Relaxed structures: Mo4S2Se3Te3

In Mo4S2Se3Te3, one Te atom in 6 (site 2 of 3) was replaced by Sb, I or Bi. All runs used one cell of 24 atoms, in which the atoms and the lattice relaxed.

Mo4S2Se3Te3 (P1), relaxed in r2SCAN+D3(BJ):
24
Lattice="-1.0895 3.3509 5.6683 1.0927 3.3517 -5.6681 -13.7632 -1.6821 -0.2373" pbc="T T T"
Mo -2.538 3.348 -4.465
Se -11.317 1.673 -3.66
Te -7.893 1.672 -2.994
Se -4.473 3.349 -2.858
Te -1.059 3.348 -2.191
Mo -3.101 1.673 -1.575
Mo -3.1 5.024 -1.575
Mo -10.118 1.672 -1.425
Se -11.94 -0.003 -0.839
Se -11.938 3.349 -0.839
S -8.836 -0.004 -0.245
S -8.834 3.347 -0.245
Te -5.354 1.673 -0.066
Te -5.353 5.024 -0.066
S -2.023 1.672 0.56
S -2.021 5.023 0.56
Mo -3.629 3.348 1.203
Mo -10.639 -0.003 1.329
Mo -10.638 3.348 1.329
Se -12.408 1.673 2.009
Te -8.984 1.672 2.675
Se -5.565 3.348 2.811
Te -2.15 3.347 3.477
Mo -11.209 1.672 4.243

Mo4S2Se3Te3 (started in P1), relaxed in rVV10 (doubtful: it relaxed to a cell whose proportions differ from the given one's by over 8%):
{"group": "Cm", "cell": {"a": 27.742, "b": 3.408, "c": 5.861, "beta": 99.81}, "sites": [["Mo", "2a", 0.1231, 0, 0.7775], ["Mo", "2a", 0.1233, 0.5, 0.2666], ["Mo", "2a", 0.3758, 0, 0.7345], ["Mo", "2a", 0.3762, 0.5, 0.2201], ["S", "2a", 0.0691, 0.5, 0.8954], ["S", "2a", 0.3213, 0, 0.0173], ["Se", "2a", 0.1825, 0, 0.4881], ["Se", "2a", 0.4358, 0.5, 0.6094], ["Se", "2a", 0.4388, 0, 0.1113], ["Te", "2a", 0.053, 0, 0.3822], ["Te", "2a", 0.1952, 0.5, 0.9943], ["Te", "2a", 0.3059, 0.5, 0.5033]]}

Sb substituting for Te (site 2 of 3) in Mo4S2Se3Te3 (P1), 1 in 6, relaxed in r2SCAN+D3(BJ):
24
Lattice="-1.0901 3.3237 5.6825 1.0907 3.3237 -5.6824 -13.725 -1.6631 -0.2325" pbc="T T T"
Mo -2.52 3.323 -4.459
Se -11.308 1.662 -3.672
Te -7.878 1.661 -3.005
Se -4.455 3.323 -2.842
Sb -0.958 3.322 -2.212
Mo -3.091 1.674 -1.552
Mo -3.091 4.971 -1.552
Mo -10.109 1.662 -1.438
Se -11.932 0.003 -0.842
Se -11.933 3.32 -0.842
S -8.823 0 -0.252
S -8.824 3.323 -0.251
Te -5.356 1.668 -0.069
Te -5.356 4.978 -0.069
S -2.003 1.658 0.581
S -2.002 4.987 0.581
Mo -3.589 3.323 1.212
Mo -10.626 0 1.325
Mo -10.627 3.324 1.325
Se -12.397 1.662 2.01
Te -8.969 1.662 2.678
Se -5.532 3.323 2.833
Te -2.111 3.322 3.48
Mo -11.2 1.662 4.246

Sb substituting for Te (site 2 of 3) in Mo4S2Se3Te3 (P1), 1 in 6, relaxed in rVV10 (doubtful: it relaxed to a cell whose proportions differ from the given one's by over 8%):
24
Lattice="-1.0964 3.3769 5.7752 1.097 3.3774 -5.7754 -13.8616 -1.6898 -0.2472" pbc="T T T"
Mo -2.553 3.377 -4.533
Se -11.429 1.689 -3.739
Te -7.932 1.688 -3.066
Se -4.52 3.377 -2.887
Sb -0.951 3.376 -2.252
Mo -3.13 1.702 -1.576
Mo -3.13 5.05 -1.576
Mo -10.202 1.688 -1.47
Se -12.061 0.003 -0.862
Se -12.061 3.374 -0.862
S -8.898 0 -0.269
S -8.899 3.377 -0.269
Te -5.44 1.693 -0.069
Te -5.44 5.06 -0.069
S -2.021 1.685 0.585
S -2.022 5.068 0.585
Mo -3.628 3.376 1.224
Mo -10.721 -0.001 1.337
Mo -10.721 3.377 1.337
Se -12.524 1.688 2.035
Te -9.03 1.688 2.709
Se -5.601 3.376 2.879
Te -2.117 3.375 3.532
Mo -11.299 1.688 4.307

I substituting for Te (site 2 of 3) in Mo4S2Se3Te3 (P1), 1 in 6, relaxed in r2SCAN+D3(BJ):
24
Lattice="-1.0873 3.3525 5.6631 1.0865 3.3523 -5.6632 -13.7553 -1.6746 -0.2456" pbc="T T T"
Mo -2.544 3.353 -4.496
Se -11.313 1.677 -3.666
Te -7.888 1.679 -3.002
Se -4.469 3.352 -2.851
I -0.989 3.352 -2.181
Mo -3.115 1.659 -1.55
Mo -3.114 5.046 -1.55
Mo -10.112 1.678 -1.432
Se -11.934 0 -0.849
Se -11.934 3.355 -0.848
S -8.827 0.002 -0.255
S -8.827 3.354 -0.255
Te -5.377 1.671 -0.073
Te -5.378 5.034 -0.073
S -2.022 1.68 0.564
S -2.023 5.027 0.564
Mo -3.639 3.354 1.196
Mo -10.632 0.002 1.316
Mo -10.631 3.353 1.317
Se -12.401 1.678 1.998
Te -8.975 1.677 2.662
Se -5.577 3.352 2.817
Te -2.153 3.353 3.469
Mo -11.199 1.677 4.23

I substituting for Te (site 2 of 3) in Mo4S2Se3Te3 (P1), 1 in 6, relaxed in rVV10 (doubtful: it relaxed to a cell whose proportions differ from the given one's by over 8%):
24
Lattice="-1.094 3.4089 5.753 1.0932 3.4086 -5.753 -13.8698 -1.7028 -0.2553" pbc="T T T"
Mo -2.565 3.408 -4.571
Se -11.422 1.705 -3.729
Te -7.932 1.707 -3.058
Se -4.52 3.409 -2.895
I -0.979 3.409 -2.217
Mo -3.141 1.689 -1.571
Mo -3.142 5.129 -1.569
Mo -10.194 1.706 -1.46
Se -12.051 0 -0.866
Se -12.051 3.411 -0.865
S -8.89 0.002 -0.269
S -8.891 3.41 -0.269
Te -5.448 1.7 -0.071
Te -5.45 5.118 -0.071
S -2.029 1.708 0.57
S -2.028 5.111 0.571
Mo -3.668 3.411 1.211
Mo -10.716 0.002 1.332
Mo -10.715 3.409 1.332
Se -12.517 1.706 2.025
Te -9.024 1.705 2.695
Se -5.636 3.408 2.864
Te -2.151 3.409 3.522
Mo -11.286 1.706 4.292

Bi substituting for Te (site 2 of 3) in Mo4S2Se3Te3 (P1), 1 in 6, relaxed in r2SCAN+D3(BJ):
24
Lattice="-1.0894 3.3169 5.6807 1.0902 3.317 -5.6806 -13.8948 -1.6599 -0.2655" pbc="T T T"
Mo -2.614 3.315 -4.471
Se -11.402 1.66 -3.695
Te -7.971 1.658 -3.025
Se -4.544 3.315 -2.851
Bi -0.903 3.315 -2.202
Mo -3.184 1.673 -1.561
Mo -3.184 4.956 -1.561
Mo -10.204 1.659 -1.459
Se -12.028 -0.001 -0.863
Se -12.028 3.319 -0.864
S -8.915 0.002 -0.273
S -8.916 3.316 -0.272
Te -5.449 1.662 -0.089
Te -5.448 4.968 -0.089
S -2.086 1.653 0.571
S -2.086 4.976 0.571
Mo -3.676 3.315 1.193
Mo -10.72 0.002 1.303
Mo -10.72 3.316 1.303
Se -12.497 1.659 1.989
Te -9.059 1.659 2.656
Se -5.619 3.315 2.82
Te -2.184 3.315 3.461
Mo -11.29 1.659 4.222

Bi substituting for Te (site 2 of 3) in Mo4S2Se3Te3 (P1), 1 in 6, relaxed in rVV10 (doubtful: it relaxed to a cell whose proportions differ from the given one's by over 8%):
24
Lattice="-1.0955 3.3741 5.7723 1.0962 3.3744 -5.7723 -14.0093 -1.6886 -0.2769" pbc="T T T"
Mo -2.637 3.373 -4.546
Se -11.51 1.688 -3.76
Te -8.014 1.687 -3.083
Se -4.598 3.373 -2.895
Bi -0.887 3.372 -2.236
Mo -3.214 1.703 -1.584
Mo -3.213 5.042 -1.584
Mo -10.285 1.688 -1.488
Se -12.144 -0.001 -0.881
Se -12.144 3.377 -0.881
S -8.978 0.001 -0.288
S -8.979 3.373 -0.288
Te -5.52 1.69 -0.085
Te -5.52 5.056 -0.085
S -2.096 1.682 0.575
S -2.096 5.062 0.575
Mo -3.705 3.372 1.206
Mo -10.802 0.002 1.318
Mo -10.802 3.372 1.317
Se -12.612 1.687 2.016
Te -9.108 1.688 2.689
Se -5.678 3.373 2.866
Te -2.182 3.372 3.513
Mo -11.377 1.687 4.285
